Relaxed structures: Li2ZrWO6

One point defect at a time was put into Li2ZrWO6: Li vacancy (6-fold site); W vacancy; Li-on-W antisite. The perfect cell has 40 atoms. Its lattice was held, and the atoms relaxed.

A neutral Li vacancy (6-fold site) in Li2ZrWO6 (R3), 40-atom cell, spin-polarized, relaxed in PBEsol (VASP):
{"group": "R3", "cell": {"a": 10.342, "c": 13.877}, "sites": [["Li", "3a", 0, 0, 0.7247], ["Li", "9b", 0.1667, 0.831, 0.5472], ["Li", "9b", 0.1672, 0.8269, 0.0507], ["O", "9b", 0.0062, 0.3138, 0.2667], ["O", "9b", 0.0201, 0.8571, 0.9287], ["O", "9b", 0.0251, 0.6793, 0.4314], ["O", "9b", 0.0258, 0.1813, 0.4294], ["O", "9b", 0.136, 0.6683, 0.9396], ["O", "9b", 0.1529, 0.0054, 0.0865], ["O", "9b", 0.1533, 0.4741, 0.4302], ["O", "9b", 0.1664, 0.1467, 0.6032], ["W", "3a", 0, 0, 0.9994], ["W", "9b", 0.1675, 0.8313, 0.3386], ["Zr", "3a", 0, 0, 0.5005], ["Zr", "9b", 0.1704, 0.3443, 0.833]]}

A neutral Li-on-W antisite in Li2ZrWO6 (R3), 40-atom cell, spin-polarized, relaxed in PBEsol (VASP):
{"group": "R3", "cell": {"a": 10.342, "c": 13.877}, "sites": [["Li", "3a", 0, 0, 0.0067], ["Li", "3a", 0, 0, 0.2023], ["Li", "3a", 0, 0, 0.7163], ["Li", "9b", 0.0044, 0.498, 0.2181], ["Li", "9b", 0.0138, 0.5008, 0.7161], ["O", "9b", 0.0101, 0.8229, 0.2642], ["O", "9b", 0.0133, 0.822, 0.9376], ["O", "9b", 0.0139, 0.6724, 0.4179], ["O", "9b", 0.0177, 0.3497, 0.9371], ["O", "9b", 0.0293, 0.1853, 0.4298], ["O", "9b", 0.1545, 0.0125, 0.1055], ["O", "9b", 0.1642, 0.4766, 0.4317], ["O", "9b", 0.1689, 0.1426, 0.5991], ["W", "9b", 0.0019, 0.4997, 0.0004], ["Zr", "3a", 0, 0, 0.497], ["Zr", "9b", 0.0066, 0.5046, 0.4999]]}
